Relaxed structures: Sc2Ir2O7

One point defect at a time was put into Sc2Ir2O7: O vacancy (next to 4 Sc); O interstitial. The perfect cell has 44 atoms. Its lattice was held, and the atoms relaxed.

Sc2Ir2O7 (Fd-3m), relaxed in r2SCAN+D3(BJ)-ATM:
{"group": "Fd-3m", "origin": 2, "cell": {"a": 9.835}, "sites": [["Ir", "16d", 0, 0, 0.5], ["O", "8a", 0.125, 0.125, 0.125], ["O", "48f", 0.0949, 0.375, 0.875], ["Sc", "16c", 0, 0, 0]]}

A neutral O vacancy (next to 4 Sc) in Sc2Ir2O7 (Fd-3m), 44-atom cell, relaxed in r2SCAN:
{"group": "P-4m2", "cell": {"a": 6.964, "c": 9.848}, "sites": [["Ir", "4j", 0, 0.2509, 0.3706], ["Ir", "4k", 0.2442, 0.5, 0.1214], ["O", "1c", 0.5, 0.5, 0.5], ["O", "2e", 0, 0, 0.2575], ["O", "2f", 0.5, 0.5, 0.2171], ["O", "2g", 0, 0.5, 0.0147], ["O", "2g", 0, 0.5, 0.4644], ["O", "2g", 0, 0.5, 0.7416], ["O", "4h", 0.2538, 0.2538, 0], ["O", "4i", 0.2188, 0.2188, 0.5], ["O", "8l", 0.2286, 0.2865, 0.2533], ["Sc", "4j", 0, 0.2691, 0.8638], ["Sc", "4k", 0.2578, 0.5, 0.6234]]}

A neutral O vacancy (next to 4 Sc) in Sc2Ir2O7 (Fd-3m), 44-atom cell, relaxed in PBEsol:
{"group": "P-4m2", "cell": {"a": 6.938, "c": 9.813}, "sites": [["Ir", "4j", 0, 0.2502, 0.3707], ["Ir", "4k", 0.2461, 0.5, 0.121], ["O", "1c", 0.5, 0.5, 0.5], ["O", "2e", 0, 0, 0.2589], ["O", "2f", 0.5, 0.5, 0.2177], ["O", "2g", 0, 0.5, 0.0166], ["O", "2g", 0, 0.5, 0.4658], ["O", "2g", 0, 0.5, 0.7419], ["O", "4h", 0.2561, 0.2561, 0], ["O", "4i", 0.219, 0.219, 0.5], ["O", "8l", 0.229, 0.2845, 0.2525], ["Sc", "4j", 0, 0.2695, 0.8632], ["Sc", "4k", 0.2571, 0.5, 0.6226]]}

A neutral O vacancy (next to 4 Sc) in Sc2Ir2O7 (Fd-3m), 44-atom cell, relaxed in r2SCAN+D3(BJ)-ATM:
{"group": "P-4m2", "cell": {"a": 6.954, "c": 9.835}, "sites": [["Ir", "4j", 0, 0.2507, 0.3706], ["Ir", "4k", 0.2444, 0.5, 0.1213], ["O", "1c", 0.5, 0.5, 0.5], ["O", "2e", 0, 0, 0.2573], ["O", "2f", 0.5, 0.5, 0.2169], ["O", "2g", 0, 0.5, 0.015], ["O", "2g", 0, 0.5, 0.465], ["O", "2g", 0, 0.5, 0.7416], ["O", "4h", 0.2536, 0.2536, 0], ["O", "4i", 0.2189, 0.2189, 0.5], ["O", "8l", 0.2288, 0.2859, 0.2531], ["Sc", "4j", 0, 0.2689, 0.8638], ["Sc", "4k", 0.2573, 0.5, 0.6231]]}

A neutral O interstitial in Sc2Ir2O7 (Fd-3m), 44-atom cell, relaxed in r2SCAN:
45
Lattice="-4.924 -4.924 0 -4.924 4.924 0 0 0 -9.8481" pbc="T T T"
O -5.002 -2.794 -9.812
O -7.701 -0.028 -9.787
O -2.121 0.087 -9.812
O -4.887 2.786 -9.787
O -2.515 -2.4 -9.535
Sc -6.17 -1.249 -8.654
Sc -3.666 1.255 -8.654
Ir -8.616 1.224 -8.613
Ir -6.139 3.701 -8.613
O -9.79 -0.049 -7.715
O -7.376 -2.463 -7.436
O -4.599 -2.451 -7.395
O -2.464 -0.316 -7.395
O -7.38 0.324 -7.354
O -5.239 2.465 -7.354
O -4.912 -0.003 -7.053
Sc -8.623 -1.216 -6.197
Sc -6.156 -3.683 -6.143
Ir -3.677 -1.238 -6.149
Ir -6.133 1.218 -6.13
O -7.375 2.46 -5.249
O -9.825 -0.014 -4.966
O -7.418 -2.421 -4.853
O -4.937 -2.223 -4.935
O -7.075 -0.001 -4.882
O -2.692 0.022 -4.935
O -4.914 2.16 -4.882
Ir -6.165 -1.259 -3.694
Sc -8.601 1.22 -3.667
Ir -3.656 1.25 -3.694
Sc -6.135 3.686 -3.667
O -5.061 0.146 -2.918
O -7.111 -2.728 -2.729
O -7.325 2.41 -2.468
O -4.975 -2.36 -2.401
O -7.405 -0.225 -2.439
O -2.555 0.06 -2.401
O -4.69 2.49 -2.439
O -4.947 -4.892 -2.262
Ir -6.174 -3.665 -1.27
Sc -6.116 1.201 -1.328
Sc -3.609 -1.306 -1.158
Ir -8.655 -1.184 -1.205
O -7.406 -2.433 -0.233
O -4.897 -0.018 -0.041

A neutral O interstitial in Sc2Ir2O7 (Fd-3m), 44-atom cell, relaxed in PBEsol:
45
Lattice="-4.9063 -4.9063 0 -4.9063 4.9063 0 0 0 -9.8125" pbc="T T T"
O -4.982 -2.774 -9.776
O -7.659 -0.026 -9.757
O -2.123 0.084 -9.776
O -4.871 2.761 -9.757
O -2.505 -2.392 -9.506
Sc -6.146 -1.239 -8.618
Ir -8.586 1.222 -8.585
Sc -3.658 1.249 -8.618
Ir -6.119 3.689 -8.585
O -9.758 -0.046 -7.684
O -7.351 -2.452 -7.407
O -4.587 -2.443 -7.367
O -2.455 -0.31 -7.367
O -7.354 0.322 -7.331
O -5.219 2.457 -7.331
O -4.896 -0.001 -7.041
Sc -8.593 -1.211 -6.176
Sc -6.133 -3.67 -6.126
Ir -3.666 -1.231 -6.125
Ir -6.113 1.216 -6.106
O -7.35 2.453 -5.214
O -4.921 -2.217 -4.922
O -9.791 -0.013 -4.947
O -7.055 0 -4.866
O -2.681 0.024 -4.922
O -4.897 2.158 -4.866
O -7.388 -2.416 -4.835
Ir -6.139 -1.252 -3.682
Sc -8.566 1.216 -3.657
Ir -3.645 1.242 -3.682
Sc -6.113 3.668 -3.657
O -5.036 0.139 -2.882
O -7.09 -2.713 -2.711
O -7.301 2.404 -2.457
O -4.955 -2.362 -2.399
O -7.377 -0.219 -2.432
O -2.535 0.058 -2.399
O -4.678 2.479 -2.432
O -4.924 -4.88 -2.253
Ir -6.146 -3.657 -1.263
Sc -6.096 1.199 -1.312
Sc -3.601 -1.296 -1.158
Ir -8.621 -1.183 -1.202
O -7.378 -2.426 -0.229
O -4.878 -0.02 -0.037

A neutral O interstitial in Sc2Ir2O7 (Fd-3m), 44-atom cell, relaxed in r2SCAN+D3(BJ)-ATM:
45
Lattice="-4.9175 -4.9175 0 -4.9175 4.9175 0 0 0 -9.8351" pbc="T T T"
O -4.995 -2.789 -9.799
O -7.687 -0.025 -9.777
O -2.12 0.086 -9.799
O -4.883 2.778 -9.777
O -2.508 -2.401 -9.526
Sc -6.161 -1.245 -8.64
Ir -8.605 1.223 -8.602
Sc -3.663 1.253 -8.64
Ir -6.132 3.697 -8.602
O -9.781 -0.045 -7.701
O -7.366 -2.46 -7.426
O -4.595 -2.448 -7.384
O -2.46 -0.313 -7.384
O -7.369 0.322 -7.347
O -5.231 2.461 -7.347
O -4.906 -0.003 -7.049
Sc -8.611 -1.215 -6.187
Sc -6.146 -3.68 -6.139
Ir -3.673 -1.236 -6.141
Ir -6.125 1.217 -6.122
O -7.365 2.456 -5.238
O -9.812 -0.014 -4.959
O -4.93 -2.221 -4.928
O -7.067 -0.002 -4.877
O -2.687 0.021 -4.928
O -4.907 2.159 -4.877
O -7.407 -2.419 -4.847
Ir -6.157 -1.257 -3.689
Sc -8.589 1.219 -3.664
Ir -3.651 1.248 -3.689
Sc -6.128 3.68 -3.664
O -5.053 0.144 -2.91
O -7.103 -2.723 -2.724
O -7.316 2.408 -2.464
O -4.968 -2.358 -2.398
O -7.394 -0.225 -2.436
O -2.55 0.059 -2.398
O -4.684 2.486 -2.436
O -4.94 -4.886 -2.259
Ir -6.166 -3.66 -1.268
Sc -6.11 1.202 -1.319
Sc -3.606 -1.303 -1.157
Ir -8.644 -1.182 -1.204
O -7.396 -2.43 -0.233
O -4.89 -0.019 -0.04
